Relaxed structures: Ni6Ga8Al

In Ni6Ga8Al, one Ga atom in 16 (6-fold site) was replaced by Zn or Ge. All runs used one cell of 30 atoms, in which the atoms and the lattice relaxed.

Ni6Ga8Al (R-3), relaxed in r2SCAN+rVV10:
{"group": "R-3", "cell": {"a": 6.933, "c": 14.509}, "sites": [["Al", "3a", 0, 0, 0], ["Ga", "6c", 0, 0, 0.333], ["Ga", "18f", 0.0016, 0.3301, 0.1197], ["Ni", "18f", 0.0001, 0.334, 0.9527]]}

Ni6Ga8Al (R-3), relaxed in HISS:
{"group": "R-3", "cell": {"a": 6.921, "c": 14.52}, "sites": [["Al", "3a", 0, 0, 0], ["Ga", "6c", 0, 0, 0.333], ["Ga", "18f", 0.0014, 0.3305, 0.1193], ["Ni", "18f", 0, 0.3331, 0.9526]]}

Ni6Ga8Al (R-3), relaxed in HSE06:
{"group": "R-3", "cell": {"a": 6.965, "c": 14.603}, "sites": [["Al", "3a", 0, 0, 0], ["Ga", "6c", 0, 0, 0.333], ["Ga", "18f", 0.0015, 0.3303, 0.1194], ["Ni", "18f", 0.0001, 0.3331, 0.9527]]}

Zn substituting for Ga (6-fold site) in Ni6Ga8Al (R-3), 1 in 16, relaxed in r2SCAN:
{"group": "R3", "cell": {"a": 6.957, "c": 29.076}, "sites": [["Al", "3a", 0, 0, 0.0003], ["Al", "3a", 0, 0, 0.5], ["Ga", "3a", 0, 0, 0.3333], ["Ga", "3a", 0, 0, 0.6665], ["Ga", "3a", 0, 0, 0.8335], ["Ga", "9b", 0, 0.3367, 0.774], ["Ga", "9b", 0.0015, 0.6616, 0.8927], ["Ga", "9b", 0.0026, 0.6681, 0.7266], ["Ga", "9b", 0.0059, 0.3385, 0.6067], ["Ni", "9b", 0.0001, 0.3337, 0.0236], ["Ni", "9b", 0.0004, 0.6662, 0.9764], ["Ni", "9b", 0.0027, 0.6688, 0.4761], ["Ni", "9b", 0.0028, 0.3341, 0.5239], ["Zn", "3a", 0, 0, 0.1665]]}

Zn substituting for Ga (6-fold site) in Ni6Ga8Al (R-3), 1 in 16, relaxed in PBEsol:
{"group": "R3", "cell": {"a": 6.944, "c": 29.023}, "sites": [["Al", "3a", 0, 0, 0.0004], ["Al", "3a", 0, 0, 0.5], ["Ga", "3a", 0, 0, 0.3332], ["Ga", "3a", 0, 0, 0.6664], ["Ga", "3a", 0, 0, 0.8335], ["Ga", "9b", 0.0007, 0.3372, 0.7739], ["Ga", "9b", 0.0019, 0.6681, 0.7267], ["Ga", "9b", 0.0023, 0.6618, 0.8927], ["Ga", "9b", 0.0062, 0.3384, 0.6067], ["Ni", "9b", 0, 0.3337, 0.0236], ["Ni", "9b", 0.0004, 0.6662, 0.9764], ["Ni", "9b", 0.0028, 0.6687, 0.4762], ["Ni", "9b", 0.0028, 0.3341, 0.5238], ["Zn", "3a", 0, 0, 0.1665]]}

Zn substituting for Ga (6-fold site) in Ni6Ga8Al (R-3), 1 in 16, relaxed in r2SCAN+rVV10:
{"group": "R3", "cell": {"a": 6.932, "c": 29.002}, "sites": [["Al", "3a", 0, 0, 0.5], ["Al", "3a", 0, 0, 0.9997], ["Ga", "3a", 0, 0, 0.1665], ["Ga", "3a", 0, 0, 0.3335], ["Ga", "3a", 0, 0, 0.6668], ["Ga", "9b", 0.0008, 0.3284, 0.0599], ["Ga", "9b", 0.001, 0.6652, 0.6067], ["Ga", "9b", 0.0034, 0.3335, 0.5593], ["Ga", "9b", 0.0065, 0.6715, 0.4407], ["Ni", "9b", 0.0004, 0.3334, 0.3097], ["Ni", "9b", 0.0007, 0.6648, 0.8573], ["Ni", "9b", 0.0008, 0.3361, 0.8094], ["Ni", "9b", 0.0009, 0.6672, 0.357], ["Zn", "3a", 0, 0, 0.8335]]}

Zn substituting for Ga (6-fold site) in Ni6Ga8Al (R-3), 1 in 16, relaxed in HISS:
{"group": "R3", "cell": {"a": 6.925, "c": 29.023}, "sites": [["Al", "3a", 0, 0, 0.0002], ["Al", "3a", 0, 0, 0.5], ["Ga", "3a", 0, 0, 0.3332], ["Ga", "3a", 0, 0, 0.6665], ["Ga", "3a", 0, 0, 0.8334], ["Ga", "9b", 0.0009, 0.3372, 0.7742], ["Ga", "9b", 0.002, 0.6679, 0.7263], ["Ga", "9b", 0.0023, 0.6625, 0.8924], ["Ga", "9b", 0.0051, 0.3376, 0.607], ["Ni", "9b", 0.0001, 0.3372, 0.1907], ["Ni", "9b", 0.0002, 0.6628, 0.1426], ["Ni", "9b", 0.0003, 0.6669, 0.9764], ["Ni", "9b", 0.0006, 0.3338, 0.6903], ["Zn", "3a", 0, 0, 0.1665]]}

Zn substituting for Ga (6-fold site) in Ni6Ga8Al (R-3), 1 in 16, relaxed in HSE06:
{"group": "R3", "cell": {"a": 6.97, "c": 29.182}, "sites": [["Al", "3a", 0, 0, 0.0003], ["Al", "3a", 0, 0, 0.5], ["Ga", "3a", 0, 0, 0.3332], ["Ga", "3a", 0, 0, 0.6665], ["Ga", "3a", 0, 0, 0.8335], ["Ga", "9b", 0.0008, 0.3372, 0.7742], ["Ga", "9b", 0.002, 0.668, 0.7264], ["Ga", "9b", 0.0023, 0.6621, 0.8925], ["Ga", "9b", 0.0057, 0.3381, 0.6069], ["Ni", "9b", 0.0002, 0.3372, 0.1906], ["Ni", "9b", 0.0003, 0.663, 0.1427], ["Ni", "9b", 0.0004, 0.667, 0.9764], ["Ni", "9b", 0.0007, 0.3339, 0.6902], ["Zn", "3a", 0, 0, 0.1665]]}

Ge substituting for Ga (6-fold site) in Ni6Ga8Al (R-3), 1 in 16, relaxed in r2SCAN:
{"group": "R3", "cell": {"a": 6.956, "c": 29.116}, "sites": [["Al", "3a", 0, 0, 0.0003], ["Al", "3a", 0, 0, 0.5], ["Ga", "3a", 0, 0, 0.1665], ["Ga", "3a", 0, 0, 0.3335], ["Ga", "3a", 0, 0, 0.6662], ["Ga", "9b", 0.0017, 0.6743, 0.9404], ["Ga", "9b", 0.0049, 0.3341, 0.7263], ["Ga", "9b", 0.0081, 0.6697, 0.1064], ["Ga", "9b", 0.01, 0.3369, 0.227], ["Ge", "3a", 0, 0, 0.8336], ["Ni", "9b", 0.0002, 0.6675, 0.357], ["Ni", "9b", 0.0003, 0.671, 0.8569], ["Ni", "9b", 0.0004, 0.3296, 0.8098], ["Ni", "9b", 0.0008, 0.3334, 0.3096]]}

Ge substituting for Ga (6-fold site) in Ni6Ga8Al (R-3), 1 in 16, relaxed in PBEsol:
{"group": "R3", "cell": {"a": 6.943, "c": 29.068}, "sites": [["Al", "3a", 0, 0, 0.5], ["Al", "3a", 0, 0, 0.9996], ["Ga", "3a", 0, 0, 0.3339], ["Ga", "3a", 0, 0, 0.6665], ["Ga", "3a", 0, 0, 0.8336], ["Ga", "9b", 0.0003, 0.338, 0.6069], ["Ga", "9b", 0.0032, 0.6747, 0.5604], ["Ga", "9b", 0.0034, 0.3434, 0.1063], ["Ga", "9b", 0.0079, 0.6685, 0.7264], ["Ge", "3a", 0, 0, 0.1664], ["Ni", "9b", 0.0009, 0.6671, 0.3097], ["Ni", "9b", 0.0009, 0.3334, 0.3569], ["Ni", "9b", 0.0041, 0.337, 0.8568], ["Ni", "9b", 0.0042, 0.6671, 0.8099]]}

Ge substituting for Ga (6-fold site) in Ni6Ga8Al (R-3), 1 in 16, relaxed in r2SCAN+rVV10:
{"group": "R3", "cell": {"a": 6.931, "c": 29.037}, "sites": [["Al", "3a", 0, 0, 0.5], ["Al", "3a", 0, 0, 0.9997], ["Ga", "3a", 0, 0, 0.3338], ["Ga", "3a", 0, 0, 0.6665], ["Ga", "3a", 0, 0, 0.8335], ["Ga", "9b", 0.0007, 0.3381, 0.607], ["Ga", "9b", 0.0031, 0.6746, 0.5603], ["Ga", "9b", 0.0034, 0.3432, 0.1064], ["Ga", "9b", 0.0075, 0.6683, 0.7263], ["Ge", "3a", 0, 0, 0.1664], ["Ni", "9b", 0, 0.3343, 0.0237], ["Ni", "9b", 0.0009, 0.667, 0.3096], ["Ni", "9b", 0.0042, 0.337, 0.8569], ["Ni", "9b", 0.0044, 0.6671, 0.8097]]}

Ge substituting for Ga (6-fold site) in Ni6Ga8Al (R-3), 1 in 16, relaxed in HISS:
{"group": "R3", "cell": {"a": 6.916, "c": 29.045}, "sites": [["Al", "3a", 0, 0, 0.5], ["Al", "3a", 0, 0, 0.9997], ["Ga", "3a", 0, 0, 0.3338], ["Ga", "3a", 0, 0, 0.6665], ["Ga", "3a", 0, 0, 0.8335], ["Ga", "9b", 0.0002, 0.3374, 0.6073], ["Ga", "9b", 0.0028, 0.3425, 0.1066], ["Ga", "9b", 0.0032, 0.6741, 0.5601], ["Ga", "9b", 0.0069, 0.6682, 0.7261], ["Ge", "3a", 0, 0, 0.1664], ["Ni", "9b", 0.0001, 0.3333, 0.3571], ["Ni", "9b", 0.0003, 0.6712, 0.1431], ["Ni", "9b", 0.0004, 0.3291, 0.1902], ["Ni", "9b", 0.0005, 0.6671, 0.6429]]}

Ge substituting for Ga (6-fold site) in Ni6Ga8Al (R-3), 1 in 16, relaxed in HSE06:
{"group": "R3", "cell": {"a": 6.961, "c": 29.213}, "sites": [["Al", "3a", 0, 0, 0.5], ["Al", "3a", 0, 0, 0.9996], ["Ga", "3a", 0, 0, 0.3339], ["Ga", "3a", 0, 0, 0.6665], ["Ga", "3a", 0, 0, 0.8335], ["Ga", "9b", 0.0002, 0.3377, 0.6072], ["Ga", "9b", 0.0031, 0.6744, 0.5601], ["Ga", "9b", 0.0031, 0.3429, 0.1065], ["Ga", "9b", 0.0075, 0.6684, 0.7261], ["Ge", "3a", 0, 0, 0.1664], ["Ni", "9b", 0, 0.3333, 0.357], ["Ni", "9b", 0.0004, 0.6711, 0.1431], ["Ni", "9b", 0.0004, 0.3293, 0.1902], ["Ni", "9b", 0.0006, 0.6672, 0.643]]}
